AuPdNiGa (Pmmm)

AuPdNiGa was built from PtPdNiGa (Pmmm) by replacing Pt by Au.

Method
VASP relaxed the cell in r2SCAN, with PBE PAW potentials (Ni, Ga_d, Pd, Au), a 450 eV cutoff, Gaussian smearing of 0.1 eV. That geometry also served for the hybrid HSE06 (our DFT code). A copy was also relaxed with PBEsol (VASP) and the machine-learned potential MACE-MPA-0.

Computing times, on virtual CPUs of a shared AMD EPYC server
Method | k-points | One run
r2SCAN (VASP) | 10×9×9 | not given
PBEsol (VASP) | 10×9×9 | not given
r2SCAN (our DFT code) | 10×9×9 | 25 s on 1 CPU
OFR2 (VASP) | 10×9×9 | not given
HSE06 (our DFT code) | 8×7×7 | 50 s on 2 CPUs
HSE12s (our DFT code) | 8×7×7 | 61 s on 2 CPUs
MACE-MPA-0 | n/a | under 1 s on 1 CPU
One run is the wall time to compute the 4-atom cell from scratch, at fixed geometry with those k-points, plus any analysis of its bands, orbitals and charges, which differs between methods.

The properties listed below are for a state with no moment on Ni. Optical values are for the mean permittivity over polarisations, from direct transitions, broadened by 0.1 eV or more, and lack excitons, local fields and phonons. They have a k-mesh of their own (22×20×20), which can leave them a few per cent off. Free electrons have Gaussian fillings of 0.2 eV here, and an assumed damping of 0.1 eV. In tests on known metals, the reflectance of orange or red light was typically 5 points off, but up to 30 in coloured ones such as copper and gold. In tests on known crystals, the index and extinction at 193 nm were typically 0.1 off, and at times 0.6. HSE06 tends to make a metal's bands too wide and its moments too large, so a GGA is often nearer to measurement. The density of states is a broadened average over interpolated bands, and can be 20% or more from the value at the Fermi level itself.

Structure
The crystal is orthorhombic (Pmmm). Its primitive cell in extended XYZ format, in Å:
4
Lattice="3.7999 0 0 0 3.7442 0 0 0 3.986" pbc="T T T"
Ni 0 0 0
Ga 0 1.872 1.993
Pd 1.9 0 1.993
Au 1.9 1.872 0

Properties
Property | r2SCAN | HSE06 | PBEsol | MACE-MPA-0
Formation energy (eV/atom) | −0.294 | n/a | −0.342 | −0.284
Volume per atom (Å³) | 14.18 | n/a | 13.92 | 14.57
Reflectance at 589 nm (%) | 63.3 | n/a | 63.8 | n/a
Refractive index at 589 nm | 2.98 | n/a | 2.97 | n/a
Extinction coefficient at 193 nm | 1.84 | n/a | 1.86 | n/a
Bulk modulus (GPa) | n/a | n/a | 185 | 145
Density of states at E_F (states/eV per atom) | 0.35 | 0.21 | 0.37 | n/a
Shear modulus (GPa) | n/a | n/a | 70 | 52
Debye temperature from elasticity (K) | n/a | n/a | 323 | 281

It has no band gap in r2SCAN, and the states at the Fermi level are mainly Ni d. It has none in HSE06 or HSE12s either.

Stability
At 0 K, PBEsol finds no imaginary vibration at the zone centre, though MACE-MPA-0 finds it unstable, with imaginary vibration in a supercell of 32 atoms (down to 54i cm⁻¹).